Ca5Ni2Sb6 (Pbam)

The starting structure is that of Ca5Al2Sb6 (Pbam), with Al replaced by Ni.

Method
VASP relaxed the atoms and the lattice in PBE, with PBE PAW potentials (Ca_pv, Ni_pv, Sb), a 520 eV cutoff, Gaussian smearing of 0.1 eV and 2×2×6 k-points along the computed cell's own vectors. The spins are collinear and spin–orbit coupling is left out, so no moment has an orbital part. An atom's moment is the part within a sphere round it, so the atoms' moments needn't add up to the cell's.

Computing times, on virtual CPUs of a shared Intel Xeon server
Method | k-points | Work | Runs | Total CPU time
PBE (VASP) | 2×2×6 | 1 cell of 26 atoms, relaxed | 6 | 11 h
A total includes any relaxation, mostly from another method's geometry, and further runs for band edges, spin states, other properties or references, whose cells and meshes can differ.

The PBE formation energy is against the pure elements, each relaxed by the same method, and has no fitted corrections. In a test on known compounds, such values lay typically 0.05 eV per atom from measured enthalpies, and over 0.18 in one case of ten. It doesn't show whether the crystal is stable against other compounds.

Structure
The crystal is orthorhombic, Pbam (No. 55), with a = 12.498 Å, b = 13.596 Å, c = 4.315 Å. These and the sites are of the conventional cell, and the computed one has 26 atoms.

Element | Site | Position | Spin moment in PBE (μB)
Ca | 4h | 0.3894, 0.2469, 1/2 | 0.00
Ca | 4h | 0.1686, 0.0224, 1/2 | 0.00
Ca | 2d | 0, 1/2, 1/2 | 0.00
Ni | 4g | 0.1731, 0.1926, 0 | 0.00
Sb | 4g | 0.3402, 0.0851, 0 | 0.00
Sb | 4h | 0.1453, 0.2929, 1/2 | 0.00
Sb | 4g | 0.4916, 0.3929, 0 | 0.00

Results
Net spin moment of the 26-atom cell: PBE gives 0.00 μB
Formation energy: PBE gives −0.635 eV/atom
Volume: PBE gives 28.20 Å³ per atom

In PBE the state given has no atom with a moment of 0.1 μB or more, and no gap or one of under 0.1 eV. Its spins started with sizes of 1.5 μB on Ni. The crystal was first relaxed from a start with parallel spins, and two other patterns of signs were then tried at that geometry. Both ended with much the same moments as the first. An order that wasn't tried may lie lower. The relaxation kept the symmetry of the atoms and their starting spins. Any distortions of under 0.02 Å were then averaged out.